Relaxed structures: BaRu2As2

In BaRu2As2, every Ru atom was replaced by Fe or Rh. Each began in the structure of BaRu2As2, and the atoms and the lattice relaxed within its symmetry.

BaRu2As2 (I4/mmm), relaxed in PBEsol (GPAW):
{"group": "I4/mmm", "cell": {"a": 4.148, "c": 12.108}, "sites": [["As", "4e", 0, 0, 0.3519], ["Ba", "2a", 0, 0, 0], ["Ru", "4d", 0, 0.5, 0.25]]}

BaRu2As2 (I4/mmm), relaxed in LDA (VASP):
{"group": "I4/mmm", "cell": {"a": 4.123, "c": 11.937}, "sites": [["As", "4e", 0, 0, 0.3529], ["Ba", "2a", 0, 0, 0], ["Ru", "4d", 0, 0.5, 0.25]]}

BaRh2As2 (I4/mmm), relaxed in PBEsol (GPAW):
{"group": "I4/mmm", "cell": {"a": 4.036, "c": 12.825}, "sites": [["As", "4e", 0, 0, 0.3578], ["Ba", "2a", 0, 0, 0], ["Rh", "4d", 0, 0.5, 0.25]]}

BaRh2As2 (I4/mmm), relaxed in LDA (VASP):
{"group": "I4/mmm", "cell": {"a": 3.987, "c": 12.724}, "sites": [["As", "4e", 0, 0, 0.3584], ["Ba", "2a", 0, 0, 0], ["Rh", "4d", 0, 0.5, 0.25]]}
